Computed properties of YRhIn2 (Cmcm)

YRhIn2 was modelled from LaRhIn2 (Cmcm) by replacing La by Y.

VASP relaxed the cell in r2SCAN, with PBE PAW potentials (Y_sv, Rh_pv, In_d), a 450 eV cutoff, Gaussian smearing of 0.1 eV. A copy was also relaxed with PBEsol (GPAW) and the machine-learned potential PET-OMat-S.

Computing times, on virtual CPUs of a shared Intel Xeon server
Method | k-points | One run
r2SCAN (VASP) | 9×9×5 | not given
r2SCAN (GPAW) | 9×9×5 | 4.7 min on 8 CPUs
PBEsol (GPAW) | 9×9×5 | 2.3 min on 6 CPUs
SCAN+rVV10 (VASP) | 9×9×5 | not given
PET-OMat-S | n/a | under 1 s on 1 CPU
PBEsol+DMFT (w2dynamics) | 8×8×4 | not given
One run is the wall time to compute the 8-atom cell from scratch, at fixed geometry with those k-points, plus any analysis of its bands, orbitals and charges, which differs between methods. DMFT's k-points and times are for primitive cells, which can have fewer atoms, and one run covers its bands and all the iterations of its loop.

The density of states is a broadened average over interpolated bands, and can be 20% or more from the value at the Fermi level itself.

The crystal is orthorhombic (Cmcm). Its primitive cell in JSON:
{"lattice_angstrom": [[2.191, -5.0898, 0.0], [2.191, 5.0898, 0.0], [0.0, 0.0, 7.78]], "species": ["Rh", "Rh", "In", "In", "In", "In", "Y", "Y"], "fractional": [[0.2144, 0.7856, 0.25], [0.7856, 0.2144, 0.75], [0.6438, 0.3562, 0.0506], [0.3562, 0.6438, 0.9494], [0.3562, 0.6438, 0.5506], [0.6438, 0.3562, 0.4494], [0.9315, 0.0685, 0.25], [0.0685, 0.9315, 0.75]]}

Method | Formation energy (eV/atom) | Volume per atom (Å³) | Bulk modulus (GPa) | Density of states within 0.4 eV of E_F (states/eV per atom)
r2SCAN | −0.735 | 21.69 | n/a | 0.52
PBEsol | −0.669 | 21.04 | n/a | 0.55
PET-OMat-S | −0.625 | 22.05 | 87 | n/a

It has no band gap in r2SCAN. Dynamical mean-field theory (PBEsol+DMFT in w2dynamics; U = 4.5 eV and J = 0.67 eV on Rh d) describes the paramagnet at 600 K. Such results depend on U and J. The paramagnet is a Fermi liquid. It has a mass enhancement of 1.0 and no large unscreened d moment.

At 0 K, PET-OMat-S finds no imaginary vibration in a supercell of 64 atoms.